Monoclinic Y2IrGe from first principles

The starting structure is a calculated one from the Alexandria database (agm003628633).

We optimised the atoms and lattice with plane-wave r2SCAN in our DFT code, keeping the symmetry. We then ran the hybrid HSE06 (our DFT code) on the result. For comparison we relaxed it with PBEsol (our DFT code) and the machine-learned potential PET-OMAD-S.

Computing times, on virtual CPUs of a shared AMD EPYC server
Method | k-points | One run
r2SCAN (our DFT code) | 7×10×5 | 1.9 min on 1 CPU
r2SCAN (VASP) | 7×10×5 | not given
PBEsol (our DFT code) | 7×10×5 | 64 s on 1 CPU
r2SCAN (VASP, second run) | 7×10×5 | not given
HSE06 (our DFT code) | 7×10×5 | 42 s on 16 CPUs
PET-OMAD-S | n/a | under 1 s on 1 CPU
One run is the wall time to compute the 8-atom cell from scratch, at fixed geometry with those k-points, plus any analysis of its bands, orbitals and charges, which differs between methods.

HSE06 tends to make a metal's bands too wide and its moments too large, so a GGA is often nearer to measurement. The density of states is a broadened average over interpolated bands, and can be 20% or more from the value at the Fermi level itself.

data_Y2IrGe
_symmetry_space_group_name_H-M 'P21/m'
_symmetry_Int_Tables_number 11
_cell_length_a 5.806
_cell_length_b 4.103
_cell_length_c 8.061
_cell_angle_alpha 90
_cell_angle_beta 110.97
_cell_angle_gamma 90
loop_
_atom_site_label
_atom_site_fract_x
_atom_site_fract_y
_atom_site_fract_z
Ge1 0.3722 0.25 0.707
Y1 0.1853 0.75 0.4108
Y2 0.2708 0.25 0.0557
Ir1 0.8596 0.25 0.2141

Property | r2SCAN | HSE06 | PBEsol | PET-OMAD-S
Formation energy (eV/atom) | −0.958 | n/a | −0.868 | −0.876
Volume per atom (Å³) | 22.42 | n/a | 21.72 | 21.68
Bulk modulus (GPa) | n/a | n/a | 98 | 93
Density of states at E_F (states/eV per atom) | 0.72 | 0.61 | 0.73 | n/a
Shear modulus (GPa) | n/a | n/a | 31 | 32
Debye temperature from elasticity (K) | n/a | n/a | 229 | 235
Highest phonon at Γ (cm⁻¹) | n/a | n/a | 207 | 202

It has no band gap in r2SCAN. It has none in HSE06 either.

At 0 K, PBEsol finds no imaginary vibration at the zone centre.